Cubic NiIn2 from first principles

This crystal was derived from AuIn2 (Fm-3m) by replacing Au by Ni.

Method
VASP relaxed the cell in r2SCAN, with PBE PAW potentials (Ni, In_d), a 500 eV cutoff, Gaussian smearing of 0.1 eV. A copy was also relaxed with PBEsol (VASP), the machine-learned potential PET-OMat-S and LAK (VASP).

Computing times, on virtual CPUs of a shared Intel Xeon server
Method | k-points | One run
r2SCAN (VASP) | 10×10×10 | not given
r2SCAN (GPAW) | 10×10×10 | 52 s on 4 CPUs
PBEsol (VASP) | 10×10×10 | not given
LAK (VASP) | 10×10×10 | not given
PET-OMat-S | n/a | under 1 s on 1 CPU
One run is the wall time to compute the 3-atom cell from scratch, at fixed geometry with those k-points, plus any analysis of its bands, orbitals and charges, which differs between methods.

The properties listed below are for a state with no moment on Ni. The Fermi velocity is from interpolated bands, which at times puts it 10 to 20% too low. The density of states is a broadened average over interpolated bands, and can be 20% or more from the value at the Fermi level itself.

Properties
Formation energy (eV/atom): r2SCAN gives −0.191, PBEsol gives −0.159, PET-OMat-S gives −0.131, LAK gives −0.125
Volume per atom (Å³): r2SCAN gives 19.57, PBEsol gives 19.20, PET-OMat-S gives 20.18, LAK gives 21.02
Bulk modulus (GPa): PBEsol gives 93, PET-OMat-S gives 74
Density of states at E_F (states/eV per atom): r2SCAN gives 0.43, PBEsol gives 0.44, LAK gives 0.46
Shear modulus (GPa): PBEsol gives 40, PET-OMat-S gives 30
Debye temperature from elasticity (K): PBEsol gives 273, PET-OMat-S gives 239
Highest phonon at Γ (cm⁻¹): r2SCAN gives 179, PBEsol gives 182, PET-OMat-S gives 166
Mean Fermi velocity (10⁵ m/s): r2SCAN gives 10.1, PBEsol gives 9.8, LAK gives 9.6

It has no band gap in r2SCAN, and the states at the Fermi level are mainly Ni d and In p.

Stability
At 0 K, r2SCAN finds no imaginary vibration at the zone centre.

Structure
{"space_group": "Fm-3m (No. 225)", "abc_angstrom": [6.17, 6.17, 6.17], "angles": [90, 90, 90], "sites": [["In", "8c", 0.25, 0.25, 0.25], ["Ni", "4a", 0, 0, 0]]}